Relaxed structures: CaYSeS

One point defect at a time was put into CaYSeS: Se vacancy; Ca-on-Y antisite; Y interstitial. The perfect cell has 28 atoms. Its lattice was held, and the atoms relaxed.

A neutral Se vacancy in CaYSeS (R3m), 28-atom cell, relaxed in r2SCAN:
{"group": "R3", "cell": {"a": 10.614, "c": 20.032}, "sites": [["Ca", "3a", 0, 0, 0.5713], ["Ca", "9b", 0.0488, 0.2385, 0.2373], ["Ca", "9b", 0.1445, 0.712, 0.5707], ["S", "3a", 0, 0, 0.3181], ["S", "9b", 0.0449, 0.2393, 0.9855], ["S", "9b", 0.139, 0.7128, 0.3175], ["Se", "9b", 0.0494, 0.2399, 0.4824], ["Se", "9b", 0.1432, 0.7162, 0.8146], ["Y", "3a", 0, 0, 0.0621], ["Y", "9b", 0.0443, 0.2313, 0.7297], ["Y", "9b", 0.1445, 0.7165, 0.063]]}

A neutral Se vacancy in CaYSeS (R3m), 28-atom cell, relaxed in PBEsol:
{"group": "R3", "cell": {"a": 10.479, "c": 19.816}, "sites": [["Ca", "3a", 0, 0, 0.8575], ["Ca", "9b", 0.0454, 0.8109, 0.5243], ["Ca", "9b", 0.1439, 0.4284, 0.8578], ["S", "3a", 0, 0, 0.1105], ["S", "9b", 0.0458, 0.8064, 0.7775], ["S", "9b", 0.1393, 0.4275, 0.11], ["Se", "9b", 0.0494, 0.8096, 0.2804], ["Se", "9b", 0.1427, 0.4269, 0.6127], ["Y", "3a", 0, 0, 0.3664], ["Y", "9b", 0.0495, 0.8108, 0.0324], ["Y", "9b", 0.1439, 0.4323, 0.3659]]}

A neutral Ca-on-Y antisite in CaYSeS (R3m), 28-atom cell, relaxed in r2SCAN:
{"group": "R3", "cell": {"a": 10.614, "c": 20.032}, "sites": [["Ca", "3a", 0, 0, 0.2856], ["Ca", "3a", 0, 0, 0.7776], ["Ca", "9b", 0.0487, 0.2378, 0.9511], ["Ca", "9b", 0.1432, 0.7148, 0.2855], ["S", "3a", 0, 0, 0.0318], ["S", "9b", 0.0484, 0.2411, 0.699], ["S", "9b", 0.1424, 0.7142, 0.0323], ["Se", "3a", 0, 0, 0.5304], ["Se", "9b", 0.0478, 0.2381, 0.1964], ["Se", "9b", 0.141, 0.7152, 0.5294], ["Y", "9b", 0.0457, 0.2354, 0.4437], ["Y", "9b", 0.1439, 0.7131, 0.777]]}

A neutral Ca-on-Y antisite in CaYSeS (R3m), 28-atom cell, relaxed in PBEsol:
{"group": "R3", "cell": {"a": 10.479, "c": 19.816}, "sites": [["Ca", "3a", 0, 0, 0.4286], ["Ca", "3a", 0, 0, 0.9368], ["Ca", "9b", 0.0481, 0.8099, 0.0953], ["Ca", "9b", 0.1442, 0.4289, 0.4297], ["S", "3a", 0, 0, 0.6825], ["S", "9b", 0.0475, 0.8091, 0.3487], ["S", "9b", 0.1407, 0.4256, 0.682], ["Se", "3a", 0, 0, 0.184], ["Se", "9b", 0.0485, 0.8078, 0.8515], ["Se", "9b", 0.143, 0.4286, 0.1844], ["Y", "9b", 0.0465, 0.8104, 0.6041], ["Y", "9b", 0.1434, 0.4309, 0.9373]]}

A neutral Y interstitial in CaYSeS (R3m), 28-atom cell, relaxed in r2SCAN:
{"group": "R3", "cell": {"a": 10.614, "c": 20.032}, "sites": [["Ca", "3a", 0, 0, 0.8746], ["Ca", "9b", 0.0494, 0.2393, 0.6721], ["Ca", "9b", 0.1431, 0.71, 0.0051], ["S", "3a", 0, 0, 0.7483], ["S", "9b", 0.0411, 0.2348, 0.4157], ["S", "9b", 0.1436, 0.716, 0.7493], ["Se", "3a", 0, 0, 0.2486], ["Se", "9b", 0.0525, 0.2525, 0.9171], ["Se", "9b", 0.1514, 0.721, 0.2516], ["Y", "3a", 0, 0, 0.0227], ["Y", "3a", 0, 0, 0.4933], ["Y", "9b", 0.0536, 0.2352, 0.1594], ["Y", "9b", 0.1087, 0.7222, 0.4901]]}

A neutral Y interstitial in CaYSeS (R3m), 28-atom cell, relaxed in PBEsol:
{"group": "R3", "cell": {"a": 10.479, "c": 19.816}, "sites": [["Ca", "3a", 0, 0, 0.1253], ["Ca", "9b", 0.0426, 0.8093, 0.6619], ["Ca", "9b", 0.1438, 0.4273, 0.9941], ["S", "3a", 0, 0, 0.2517], ["S", "9b", 0.0478, 0.8095, 0.9173], ["S", "9b", 0.1399, 0.4327, 0.2511], ["Se", "3a", 0, 0, 0.7517], ["Se", "9b", 0.0549, 0.8187, 0.4155], ["Se", "9b", 0.1328, 0.4137, 0.749], ["Y", "3a", 0, 0, 0.5065], ["Y", "3a", 0, 0, 0.9783], ["Y", "9b", 0.0549, 0.611, 0.8432], ["Y", "9b", 0.15, 0.4316, 0.5071]]}
